Relaxed structures: TiHf2NbSi4

In TiHf2NbSi4, a fraction x of the Ti atoms was replaced by Ta. Every composition used one cell of 16 atoms with 2 of these sites, and the atoms and the lattice relaxed.

TiHf2NbSi4 (Pmmm), relaxed in r2SCAN (VASP):
{"group": "Pmmm", "cell": {"a": 3.735, "b": 4.615, "c": 7.537}, "sites": [["Hf", "1b", 0.5, 0, 0], ["Hf", "1e", 0, 0.5, 0], ["Nb", "1g", 0, 0.5, 0.5], ["Si", "2q", 0, 0, 0.2616], ["Si", "2t", 0.5, 0.5, 0.2573], ["Ti", "1d", 0.5, 0, 0.5]]}

TiHf2NbSi4 (Pmmm), relaxed in PBE (CP2K):
{"group": "Pmmm", "cell": {"a": 3.751, "b": 4.655, "c": 7.547}, "sites": [["Hf", "1b", 0.5, 0, 0], ["Hf", "1e", 0, 0.5, 0], ["Nb", "1g", 0, 0.5, 0.5], ["Si", "2q", 0, 0, 0.2621], ["Si", "2t", 0.5, 0.5, 0.2574], ["Ti", "1d", 0.5, 0, 0.5]]}

TaTiHf4Nb2Si8 (Cmmm), unstable to distortion according to a learned potential, relaxed in PBEsol (VASP):
{"group": "Cmmm", "cell": {"a": 7.395, "b": 9.165, "c": 7.562}, "sites": [["Hf", "2a", 0, 0, 0], ["Hf", "2b", 0, 0.5, 0], ["Hf", "4e", 0.25, 0.25, 0], ["Nb", "4f", 0.25, 0.25, 0.5], ["Si", "8n", 0, 0.2556, 0.257], ["Si", "8o", 0.2479, 0.5, 0.2598], ["Ta", "2d", 0, 0, 0.5], ["Ti", "2c", 0, 0.5, 0.5]]}

TaTiHf4Nb2Si8 (Cmmm), unstable to distortion according to a learned potential, relaxed in PBE (CP2K):
{"group": "Cmmm", "cell": {"a": 7.466, "b": 9.389, "c": 7.566}, "sites": [["Hf", "2a", 0, 0, 0], ["Hf", "2b", 0, 0.5, 0], ["Hf", "4e", 0.25, 0.25, 0], ["Nb", "4f", 0.25, 0.25, 0.5], ["Si", "8n", 0, 0.253, 0.2567], ["Si", "8o", 0.248, 0.5, 0.2598], ["Ta", "2d", 0, 0, 0.5], ["Ti", "2c", 0, 0.5, 0.5]]}

TaHf2NbSi4 (Pmmm), relaxed in PBE (CP2K):
{"group": "Pmmm", "cell": {"a": 3.716, "b": 4.717, "c": 7.604}, "sites": [["Hf", "1b", 0.5, 0, 0], ["Hf", "1e", 0, 0.5, 0], ["Nb", "1g", 0, 0.5, 0.5], ["Si", "2q", 0, 0, 0.2571], ["Si", "2t", 0.5, 0.5, 0.2564], ["Ta", "1d", 0.5, 0, 0.5]]}
